Relaxed structures: WTiO4

The amount of F in WTiO4 was varied, by putting it in place of one O atom (next to 2 Ti and 1 W) in cells of 30, 12 and 6 atoms. In each cell the atoms and the lattice relaxed.

WTiO4 (I-4m2), relaxed in BLYP (VASP):
{"group": "I-4m2", "cell": {"a": 3.969, "c": 8.929}, "sites": [["O", "4e", 0, 0, 0.2326], ["O", "4f", 0, 0.5, 0.0101], ["Ti", "2c", 0, 0.5, 0.25], ["W", "2a", 0, 0, 0]]}

WTiO4 (I-4m2), relaxed in r2SCAN-L (VASP):
{"group": "I-4m2", "cell": {"a": 3.92, "c": 8.636}, "sites": [["O", "4e", 0, 0, 0.2618], ["O", "4f", 0, 0.5, 0.5064], ["Ti", "2d", 0, 0.5, 0.75], ["W", "2b", 0, 0, 0.5]]}

WTiO4 (I-4m2), relaxed in HSE06 (our DFT code):
{"group": "I-4m2", "cell": {"a": 3.88, "c": 8.606}, "sites": [["O", "4e", 0, 0, 0.2616], ["O", "4f", 0, 0.5, 0.506], ["Ti", "2d", 0, 0.5, 0.75], ["W", "2b", 0, 0, 0.5]]}

F substituting for O (next to 2 Ti and 1 W) in WTiO4 (I-4m2), 5% F, relaxed in r2SCAN (our DFT code):
30
Lattice="-2.8745 5.5684 -4.3991 -5.5198 -2.6869 -4.3783 -2.8051 5.5684 4.4437" pbc="T T T"
O -8.393 4.948 -6.319
O -6.946 0.732 -4.477
O -4.256 3.476 -4.474
O -7.028 6.318 -4.495
W -5.58 2.112 -4.301
O -9.823 6.408 -4.341
W -8.402 4.983 -4.242
O -6.963 3.545 -4.11
F -2.85 4.877 -2.454
Ti -4.172 0.75 -2.372
Ti -4.341 6.423 -2.377
O -2.732 -0.649 -2.349
O -5.611 2.148 -2.326
Ti -9.682 6.213 -2.335
O -5.738 7.718 -2.263
O -8.283 4.918 -2.243
Ti -6.945 3.54 -2.105
Ti -7.074 9.096 -2.104
O -2.817 2.119 -1.941
O -5.479 4.942 -1.898
O -8.536 7.694 -1.874
O -4.236 6.335 -0.076
W -5.671 10.446 -0.142
O -1.357 0.659 0.014
O -6.926 3.592 -0.031
O -6.993 6.318 0.049
W -2.776 2.084 0.136
W -5.599 4.956 0.121
O -4.213 3.523 0.29
O -2.812 4.877 2.278

F substituting for O (next to 2 Ti and 1 W) in WTiO4 (I-4m2), 12.5% F, relaxed in r2SCAN (our DFT code):
12
Lattice="-2.7473 0.0148 4.3344 2.815 -0.0148 4.2908 -0.0298 5.5461 0.0002" pbc="T T T"
F -0.011 4.853 1.985
O 0.007 2.08 2.348
O 1.351 3.463 4.23
O -1.307 0.697 4.25
O 1.493 0.66 4.395
W 0.023 2.08 4.409
O -1.446 3.499 4.418
Ti 1.357 0.788 6.472
O 0.04 2.08 6.493
Ti -1.277 3.371 6.493
O 0.025 4.853 6.463
W 0.04 4.853 8.423

F substituting for O (next to 2 Ti and 1 W) in WTiO4 (I-4m2), 12.5% F, relaxed in PBEsol (our DFT code):
12
Lattice="-2.7409 0.014 4.2818 2.8077 -0.014 4.2382 -0.0281 5.5374 0.0002" pbc="T T T"
F -0.009 4.845 1.995
O 0.007 2.077 2.273
O -1.32 0.691 4.224
O 1.365 3.462 4.203
O 1.469 0.665 4.309
W 0.023 2.077 4.329
O -1.422 3.488 4.332
Ti 1.354 0.789 6.401
O 0.04 2.077 6.416
Ti -1.275 3.364 6.422
O 0.026 4.845 6.388
W 0.041 4.845 8.348

F substituting for O (next to 2 Ti and 1 W) in WTiO4 (I-4m2), 12.5% F, relaxed in HSE06 (our DFT code):
12
Lattice="-2.7392 0.0188 4.3551 2.8072 -0.0188 4.3115 -0.0378 5.5242 0.0003" pbc="T T T"
F -0.018 4.834 1.962
O 0.005 2.072 2.397
O -1.287 0.703 4.241
O 1.325 3.441 4.221
O 1.507 0.651 4.457
W 0.021 2.072 4.455
O -1.465 3.492 4.48
Ti 1.345 0.78 6.497
O 0.037 2.072 6.528
Ti -1.271 3.363 6.517
O 0.018 4.834 6.476
W 0.033 4.834 8.436

F substituting for O (next to 2 Ti and 1 W) in WTiO4 (I-4m2), 25% F, relaxed in r2SCAN (our DFT code):
6
Lattice="2.813 -2.8131 -0.0221 2.7619 2.762 -0.0217 -2.7544 0.0255 4.2363" pbc="T T T"
Ti 1.43 -2.103 2.111
F 0.023 -0.697 2.149
O 2.811 -0.722 2.113
W 0.013 2.091 4.144
O -1.367 0.71 4.216
O 1.42 0.684 4.201

F substituting for O (next to 2 Ti and 1 W) in WTiO4 (I-4m2), 25% F, relaxed in PBEsol (our DFT code):
6
Lattice="2.8062 -2.8063 -0.022 2.7566 2.7567 -0.0216 -2.7486 0.0248 4.1982" pbc="T T T"
O 1.385 0.683 -0.011
Ti 1.426 -2.099 2.091
F 0.023 -0.695 2.14
O 2.804 -0.72 2.082
W 0.014 2.086 4.107
O 1.417 0.683 4.154

F substituting for O (next to 2 Ti and 1 W) in WTiO4 (I-4m2), 25% F, relaxed in BLYP (VASP):
6
Lattice="2.8648 -2.8649 -0.0225 2.8124 2.8125 -0.0221 -2.8042 0.0262 4.4028" pbc="T T T"
O 4.252 0.67 0.002
Ti 1.456 -2.142 2.203
F 0.024 -0.71 2.192
O 2.863 -0.736 2.236
O -1.392 0.723 4.346
W 0.014 2.129 4.297

F substituting for O (next to 2 Ti and 1 W) in WTiO4 (I-4m2), 25% F, relaxed in r2SCAN-L (VASP):
6
Lattice="2.8266 -2.8267 -0.0222 2.7748 2.7749 -0.0218 -2.7675 0.0259 4.2493" pbc="T T T"
Ti 1.436 -2.114 2.113
O 2.824 -0.726 2.112
F 0.023 -0.7 2.165
O -1.374 0.713 4.228
O 1.427 0.687 4.214
W 0.013 2.101 4.159

F substituting for O (next to 2 Ti and 1 W) in WTiO4 (I-4m2), 25% F, relaxed in HSE06 (our DFT code):
6
Lattice="2.8008 -2.8009 -0.022 2.7525 2.7526 -0.0216 -2.7437 0.0242 4.2225" pbc="T T T"
Ti 1.423 -2.095 2.107
F 0.023 -0.694 2.146
O 2.799 -0.718 2.102
W 0.014 2.083 4.131
O -1.361 0.706 4.202
O 1.415 0.682 4.183
